Relaxed structures: In3Ga2AlP6

Films of In3Ga2AlP6 with (100) faces were cut to different thicknesses. Each has the bulk's composition, and bare surfaces. Indices refer to the conventional cell of the ordered crystal (C2). On the tetragonal axes of the simpler crystal in which Al and Ga aren't told apart, (100) is of the type {112}. The in-plane lattice was held at the bulk's, and all atoms relaxed.

The (100) surface of In3Ga2AlP6 (C2), 6.0 Å film, relaxed in PBEsol:
12
Lattice="5.6482 0 0 0 8.0151 0 0 0 17.1762" pbc="T T F"
P 1.483 2.09 6.293
P 1.32 5.851 6.458
In 2.615 7.956 6.897
Ga 2.614 3.99 6.998
P 4.435 4.06 8.504
In 0.254 1.965 8.588
Al 0.23 5.973 8.588
P 4.435 7.886 8.672
Ga 2.614 7.956 10.178
In 2.615 3.99 10.28
P 1.32 6.095 10.719
P 1.483 1.841 10.884

The (100) surface of In3Ga2AlP6 (C2), 12.0 Å film, relaxed in PBEsol:
24
Lattice="5.6482 0 0 0 8.0151 0 0 0 23.1871" pbc="T T F"
P 1.467 2.088 6.286
P 1.243 5.858 6.459
In 2.517 7.944 7.001
Ga 2.507 4.006 7.089
In 0.1 1.963 8.444
P 4.337 4.06 8.538
Al 0.103 5.976 8.533
P 4.342 7.888 8.712
P 1.515 6.05 10.477
P 1.464 1.862 10.615
In 2.909 3.936 10.645
Ga 2.912 7.984 10.642
Ga 0.088 1.92 12.545
In 0.085 5.969 12.542
P 4.288 0.027 12.572
P 4.339 3.854 12.71
P 1.518 2.016 14.475
P 1.513 5.844 14.649
Al 2.928 3.928 14.654
In 2.924 7.941 14.744
Ga 5.331 5.898 16.098
In 5.341 1.96 16.187
P 4.067 4.046 16.728
P 4.292 7.816 16.901

The (100) surface of In3Ga2AlP6 (C2), 18.0 Å film, relaxed in PBEsol:
36
Lattice="5.6482 0 0 0 8.0151 0 0 0 29.198" pbc="T T F"
P 1.431 2.092 6.288
P 1.213 5.858 6.465
In 2.488 7.948 6.988
Ga 2.48 4.007 7.086
In 0.077 1.964 8.456
P 4.311 4.058 8.53
Al 0.077 5.977 8.54
P 4.315 7.891 8.696
P 1.479 6.053 10.494
P 1.437 1.864 10.632
In 2.873 3.94 10.621
Ga 2.881 7.984 10.617
P 4.295 0.023 12.518
Ga 0.06 1.935 12.573
In 0.066 5.95 12.583
P 4.304 3.856 12.688
P 1.462 2.013 14.504
Al 2.878 3.931 14.599
In 2.874 7.939 14.599
P 1.462 5.849 14.694
P 4.304 4.006 16.51
In 0.066 1.912 16.615
Ga 0.06 5.927 16.625
P 4.295 7.839 16.68
In 2.873 3.922 18.577
P 1.437 5.998 18.566
Ga 2.881 7.893 18.581
P 1.479 1.809 18.704
P 4.315 7.986 20.502
Al 0.077 1.885 20.658
P 4.311 3.804 20.668
In 0.077 5.898 20.742
Ga 2.48 3.855 22.112
In 2.488 7.93 22.21
P 1.213 2.004 22.733
P 1.431 5.77 22.91
